Crystal record: Sc4C2F (R-3m)

The starting structure is a calculated one from the Alexandria database (agm005914125).

How was it computed?
We optimised the atoms and lattice with plane-wave PBEsol, keeping the symmetry. We then ran the hybrid HSE06 on the result. For comparison we relaxed it with the machine-learned potential SevenNet-l3i5.

Computing times, on virtual CPUs of a shared AMD EPYC server
Method | k-points | One run
PBEsol | 13×13×13 | 68 s on 1 CPU
r2SCAN | 13×13×13 | 73 s on 1 CPU
HSE06 | 12×12×12 | 76 s on 16 CPUs
HISS | 12×12×12 | 1.8 min on 16 CPUs
SevenNet-l3i5 | n/a | under 1 s on 1 CPU
One run is the wall time to compute the 7-atom cell from scratch, at fixed geometry with those k-points, plus any analysis of its bands, orbitals and charges, which differs between methods.

The formation energy's elemental references include diamond-cubic C. HSE06 tends to make a metal's bands too wide and its moments too large, so a GGA is often nearer to measurement. The density of states is a broadened average over interpolated bands, and can be 20% or more from the value at the Fermi level itself.

Where are the atoms?
The crystal is trigonal (R-3m). Its primitive cell in JSON:
{"lattice_angstrom": [[1.6418, 2.8436, 0.0], [-1.6418, 2.8436, 0.0], [0.0, -1.8958, 11.0083]], "species": ["C", "C", "F", "Sc", "Sc", "Sc", "Sc"], "fractional": [[0.4148, 0.4148, 0.2443], [0.5852, 0.5852, 0.7557], [0.0, 0.0, 0.0], [0.1202, 0.1202, 0.3606], [0.8798, 0.8798, 0.6394], [0.2859, 0.2859, 0.8578], [0.7141, 0.7141, 0.1422]]}

What does the calculation predict?
Property | PBEsol | HSE06 | SevenNet-l3i5
Formation energy (eV/atom) | −1.189 | n/a | −1.198
Volume per atom (Å³) | 14.68 | n/a | 15.45
Bulk modulus (GPa) | n/a | n/a | 98
Density of states at E_F (states/eV per atom) | 0.64 | 0.44 | n/a
Highest phonon at Γ (cm⁻¹) | 536 | n/a | 489

It has no band gap in PBEsol, and the states at the Fermi level are mainly Sc d. It has none in HSE06 or HISS either.

What is known of its stability?
At 0 K, PBEsol finds almost no stiffness against one strain.